Relaxed structures: Zn4STe3

In Zn4STe3, every Zn atom was replaced by Mg or Cd. Each began in the structure of Zn4STe3, and the atoms and the lattice relaxed within its symmetry.

Zn4STe3 (R3m), relaxed in PBEsol (VASP):
{"group": "R3m", "cell": {"a": 4.177, "c": 40.838}, "sites": [["S", "3a", 0, 0, 0.5621], ["Te", "3a", 0, 0, 0.0628], ["Te", "3a", 0, 0, 0.309], ["Te", "3a", 0, 0, 0.8165], ["Zn", "3a", 0, 0, 0.1268], ["Zn", "3a", 0, 0, 0.373], ["Zn", "3a", 0, 0, 0.6189], ["Zn", "3a", 0, 0, 0.8809]]}

Zn4STe3 (R3m), relaxed in rMS-RPBEl (VASP):
{"group": "R3m", "cell": {"a": 4.233, "c": 41.463}, "sites": [["S", "3a", 0, 0, 0.5624], ["Te", "3a", 0, 0, 0.0629], ["Te", "3a", 0, 0, 0.3094], ["Te", "3a", 0, 0, 0.8161], ["Zn", "3a", 0, 0, 0.1266], ["Zn", "3a", 0, 0, 0.3733], ["Zn", "3a", 0, 0, 0.6193], ["Zn", "3a", 0, 0, 0.8799]]}

Zn4STe3 (R3m), relaxed in LDA (SIESTA):
{"group": "R3m", "cell": {"a": 4.164, "c": 40.791}, "sites": [["S", "3a", 0, 0, 0.4383], ["Te", "3a", 0, 0, 0.183], ["Te", "3a", 0, 0, 0.6912], ["Te", "3a", 0, 0, 0.9371], ["Zn", "3a", 0, 0, 0.1184], ["Zn", "3a", 0, 0, 0.3817], ["Zn", "3a", 0, 0, 0.6272], ["Zn", "3a", 0, 0, 0.8731]]}

Mg4STe3 (R3m), relaxed in rMS-RPBEl (VASP):
{"group": "R3m", "cell": {"a": 4.475, "c": 44.115}, "sites": [["Mg", "3a", 0, 0, 0.1186], ["Mg", "3a", 0, 0, 0.3821], ["Mg", "3a", 0, 0, 0.6273], ["Mg", "3a", 0, 0, 0.8729], ["S", "3a", 0, 0, 0.438], ["Te", "3a", 0, 0, 0.1826], ["Te", "3a", 0, 0, 0.6914], ["Te", "3a", 0, 0, 0.937]]}

Mg4STe3 (R3m), relaxed in LDA (SIESTA):
{"group": "R3m", "cell": {"a": 4.392, "c": 43.201}, "sites": [["Mg", "3a", 0, 0, 0.1183], ["Mg", "3a", 0, 0, 0.3822], ["Mg", "3a", 0, 0, 0.6274], ["Mg", "3a", 0, 0, 0.8728], ["S", "3a", 0, 0, 0.4385], ["Te", "3a", 0, 0, 0.1824], ["Te", "3a", 0, 0, 0.6916], ["Te", "3a", 0, 0, 0.9369]]}

Cd4STe3 (R3m), relaxed in PBEsol (VASP):
{"group": "R3m", "cell": {"a": 4.476, "c": 43.88}, "sites": [["Cd", "3a", 0, 0, 0.1267], ["Cd", "3a", 0, 0, 0.3729], ["Cd", "3a", 0, 0, 0.6191], ["Cd", "3a", 0, 0, 0.8808], ["S", "3a", 0, 0, 0.5615], ["Te", "3a", 0, 0, 0.063], ["Te", "3a", 0, 0, 0.3092], ["Te", "3a", 0, 0, 0.8167]]}

Cd4STe3 (R3m), relaxed in rMS-RPBEl (VASP):
{"group": "R3m", "cell": {"a": 4.549, "c": 44.558}, "sites": [["Cd", "3a", 0, 0, 0.1266], ["Cd", "3a", 0, 0, 0.3731], ["Cd", "3a", 0, 0, 0.6196], ["Cd", "3a", 0, 0, 0.8803], ["S", "3a", 0, 0, 0.5619], ["Te", "3a", 0, 0, 0.0629], ["Te", "3a", 0, 0, 0.3094], ["Te", "3a", 0, 0, 0.8163]]}

Cd4STe3 (R3m), relaxed in LDA (SIESTA):
{"group": "R3m", "cell": {"a": 4.428, "c": 43.459}, "sites": [["Cd", "3a", 0, 0, 0.1268], ["Cd", "3a", 0, 0, 0.3728], ["Cd", "3a", 0, 0, 0.6187], ["Cd", "3a", 0, 0, 0.8812], ["S", "3a", 0, 0, 0.5613], ["Te", "3a", 0, 0, 0.0631], ["Te", "3a", 0, 0, 0.3091], ["Te", "3a", 0, 0, 0.817]]}
